Relaxed structures: Cd3SSeTe

In Cd3SSeTe, one Te atom in 6 was replaced by Br or Bi. All runs used one cell of 36 atoms, in which the atoms and the lattice relaxed.

Cd3SSeTe (Cc), relaxed in r2SCAN:
{"group": "Cc", "cell": {"a": 13.096, "b": 7.589, "c": 8.355, "beta": 121.33}, "sites": [["Cd", "4a", 0.0957, 0.1041, 0.0199], ["Cd", "4a", 0.2363, 0.4186, 0.497], ["Cd", "4a", 0.419, 0.0652, 0.9837], ["S", "4a", 0.1253, 0.4218, 0.1331], ["Se", "4a", 0.2907, 0.0835, 0.6124], ["Te", "4a", 0.4572, 0.4103, 0.1263]]}

Br substituting for Te in Cd3SSeTe (Cc), 1 in 6, relaxed in r2SCAN:
36
Lattice="4.3631 0.0058 -7.1459 -8.7767 0.0028 -7.1769 -6.5672 11.3976 -0.0232" pbc="T T T"
Te -5.479 0.682 -11.663
S -7.646 4.406 -11.704
Se -9.917 8.263 -11.567
Cd -7.874 6.766 -10.849
Cd -9.726 10.801 -10.691
Cd -5.604 3.295 -10.625
S -9.847 3.206 -8.156
Te -1.098 3.139 -8.084
Te -7.642 6.958 -8.051
S -3.284 7.013 -8.127
Te -14.229 10.731 -8.095
S -9.849 10.809 -8.083
Se -5.53 3.182 -7.977
Se -12.111 6.964 -7.953
Se -5.514 10.753 -8.04
Cd -9.968 8.384 -7.408
Cd 3.191 0.802 -7.302
Cd -3.377 4.597 -7.29
Cd -1.179 0.507 -7.092
Cd -5.343 0.645 -7.134
Cd -7.792 4.286 -7.098
Cd 1.249 4.402 -7.131
Cd -1.231 8.114 -7.051
Cd -5.289 8.248 -7.119
S -5.462 0.568 -4.536
Te -3.274 4.483 -4.481
S -5.461 8.199 -4.535
Br -9.851 8.26 -4.498
Se -1.124 0.603 -4.435
Se -7.746 4.435 -4.44
Cd -5.573 3.014 -3.757
Cd -5.537 10.613 -3.72
Cd -0.935 3.159 -3.581
Cd -7.409 6.905 -3.538
Cd -3.384 7.112 -3.453
Cd -9.94 11 -3.516

Br substituting for Te in Cd3SSeTe (Cc), 1 in 6, relaxed in PBEsol:
36
Lattice="4.3234 0.0048 -7.0691 -8.6999 0.003 -7.1015 -6.5101 11.2876 -0.023" pbc="T T T"
S -7.578 4.361 -11.582
Te -5.429 0.672 -11.54
Se -9.835 8.18 -11.442
Cd -7.795 6.704 -10.736
Cd -9.642 10.695 -10.579
Cd -5.562 3.256 -10.508
S -9.762 3.182 -8.073
Te -1.09 3.113 -7.997
Te -7.576 6.891 -7.962
S -3.258 6.95 -8.046
Te -14.105 10.633 -8.011
S -9.763 10.709 -7.999
Se -5.482 3.155 -7.884
Se -12.011 6.9 -7.864
Se -5.468 10.653 -7.946
Cd -9.881 8.306 -7.326
Cd 3.163 0.8 -7.227
Cd -3.346 4.56 -7.215
Cd -5.296 0.638 -7.06
Cd 1.236 4.359 -7.057
Cd -1.173 0.507 -7.014
Cd -7.728 4.247 -7.02
Cd -1.228 8.042 -6.977
Cd -5.246 8.167 -7.047
S -5.414 0.557 -4.489
S -5.41 8.114 -4.488
Br -9.764 8.174 -4.451
Se -1.111 0.598 -4.381
Se -7.678 4.382 -4.386
Te -3.247 4.437 -4.433
Cd -5.52 2.977 -3.718
Cd -5.485 10.506 -3.686
Cd -0.926 3.134 -3.548
Cd -7.352 6.84 -3.513
Cd -9.853 10.881 -3.481
Cd -3.356 7.037 -3.413

Bi substituting for Te in Cd3SSeTe (Cc), 1 in 6, spin-polarized, relaxed in r2SCAN:
36
Lattice="4.3076 0.028 -7.0533 -8.8748 0.0167 -7.2121 -6.5812 11.3964 -0.1181" pbc="T T T"
S -7.818 4.361 -11.69
Te -5.601 0.708 -11.628
Se -10.066 8.259 -11.575
Cd -7.949 6.777 -10.923
Cd -9.839 10.823 -10.82
Cd -5.703 3.348 -10.659
S -9.927 3.256 -8.153
Te -14.339 10.742 -8.2
S -9.959 10.897 -8.224
Se -12.257 6.967 -8.094
Te -7.826 7.096 -8.054
Se -5.59 10.799 -8.063
Te -1.155 3.14 -8.028
Se -5.633 3.249 -8.002
S -3.334 7.015 -8.042
Cd -10.229 8.52 -7.393
Cd -3.445 4.59 -7.281
Cd -5.448 0.706 -7.173
Cd 3.127 0.837 -7.224
Cd -5.383 8.276 -7.17
Cd -7.87 4.408 -7.123
Cd 1.167 4.442 -7.072
Cd -1.268 0.506 -7.042
Cd -1.291 8.135 -7.005
S -5.492 0.58 -4.583
Bi -9.873 8.125 -4.56
S -5.474 8.199 -4.586
Se -7.738 4.416 -4.469
Te -3.313 4.454 -4.48
Se -1.15 0.626 -4.392
Cd -5.611 2.984 -3.781
Cd -5.588 10.611 -3.793
Cd -9.983 10.857 -3.698
Cd -7.49 6.955 -3.575
Cd -0.995 3.15 -3.532
Cd -3.442 7.095 -3.532

Bi substituting for Te in Cd3SSeTe (Cc), 1 in 6, spin-polarized, relaxed in PBEsol:
36
Lattice="4.2662 0.0158 -6.9889 -8.7996 0.0104 -7.1525 -6.5281 11.2732 -0.1041" pbc="T T T"
S -7.752 4.293 -11.594
Te -5.556 0.683 -11.525
Se -9.991 8.153 -11.467
Cd -7.902 6.68 -10.827
Cd -9.764 10.69 -10.705
Cd -5.659 3.296 -10.559
S -9.838 3.228 -8.087
Te -14.223 10.627 -8.122
S -9.88 10.766 -8.136
Te -1.151 3.097 -7.958
Se -12.156 6.888 -8.024
S -3.305 6.934 -7.97
Te -7.749 7.027 -7.999
Se -5.551 10.69 -7.958
Se -5.586 3.205 -7.927
Cd -10.134 8.405 -7.315
Cd 3.104 0.83 -7.153
Cd -3.417 4.534 -7.213
Cd -5.403 0.683 -7.108
Cd -7.8 4.371 -7.066
Cd -5.333 8.182 -7.105
Cd -1.274 0.495 -6.966
Cd 1.152 4.382 -7.01
Cd -1.285 8.04 -6.933
S -5.448 0.56 -4.543
Bi -9.792 8.03 -4.505
S -5.432 8.103 -4.545
Se -7.674 4.365 -4.433
Te -3.288 4.39 -4.44
Se -1.155 0.602 -4.34
Cd -5.569 2.94 -3.75
Cd -5.546 10.488 -3.749
Cd -9.918 10.728 -3.626
Cd -0.988 3.107 -3.497
Cd -7.421 6.873 -3.54
Cd -3.425 7.004 -3.498
